Relaxed structures from a DFT study of InGaZnO4 (R3m) with Hf on 11.1% of the Ga sites (1.4×10²¹ cm⁻³); crystal with Ga and Zn in separate layers, periodic array of neutral dopants, at the undoped r2SCAN lattice

They can include metastable forms, forms that only their symmetry keeps from distorting, and reference structures, such as a clean host or a free molecule. Many lattices were held, and may come from another functional.

A doped cell (8 Ga, 1 Hf, 9 In, 36 O and 9 Zn atoms), relaxed in r2SCAN on the undoped crystal's lattice:
63
Lattice="-4.966 8.6013 0 9.932 0 0 4.966 -0.9557 -8.5883" pbc="T T T"
O 8.277 6.686 -8.137
O 4.972 0.953 -8.024
O 8.277 0.963 -8.03
O 11.582 0.953 -8.025
O 3.311 3.821 -8.038
O 6.631 3.822 -8.028
O 9.922 3.822 -8.028
O 1.648 6.693 -8.029
O 4.974 6.693 -8.029
Ga 4.98 0.999 -6.056
Ga 8.277 0.959 -6.064
Ga 11.574 0.999 -6.056
O 3.311 1.911 -6.091
O 6.627 1.909 -6.069
O 9.926 1.909 -6.069
Ga 3.311 3.819 -6.066
Ga 6.595 3.79 -6.059
Ga 9.959 3.79 -6.059
O 8.277 4.721 -6.081
O 1.655 4.775 -6.087
O 4.966 4.775 -6.086
Ga 1.697 6.68 -6.06
Ga 4.924 6.679 -6.06
Hf 8.277 6.688 -6.084
O 0.048 7.674 -6.079
O 3.311 7.653 -6.082
O 6.574 7.674 -6.08
O 1.664 0.941 -4.112
O 4.957 0.941 -4.112
O 8.277 0.956 -4.119
O -0.018 3.838 -4.111
O 3.311 3.817 -4.12
O 6.639 3.838 -4.111
O 1.638 6.693 -4.117
O 4.983 6.693 -4.117
O -1.655 6.683 -4.044
In 6.622 1.916 -3.055
In 9.932 1.916 -3.054
In 1.652 4.774 -3.053
In 4.969 4.774 -3.053
In 3.311 7.646 -3.059
In 3.311 1.913 -3.034
In 8.277 4.759 -2.952
In 0.012 7.652 -2.98
In 6.609 7.652 -2.98
O 3.311 0.006 -1.962
O 6.634 0.011 -1.998
O 9.92 0.011 -1.997
O 8.277 2.842 -1.966
O 1.65 2.867 -1.987
O 4.971 2.867 -1.988
O 0.014 5.732 -1.963
O 3.311 5.733 -2.017
O 6.607 5.732 -1.963
Zn 0.041 0.032 -0.065
Zn 6.58 0.032 -0.065
Zn 3.311 5.68 -0.084
Zn 3.311 0.009 -0.001
Zn 1.658 2.867 -0.027
Zn 4.964 2.867 -0.028
Zn 8.277 2.861 -0.003
Zn 0.004 5.73 0.001
Zn 6.617 5.73 0
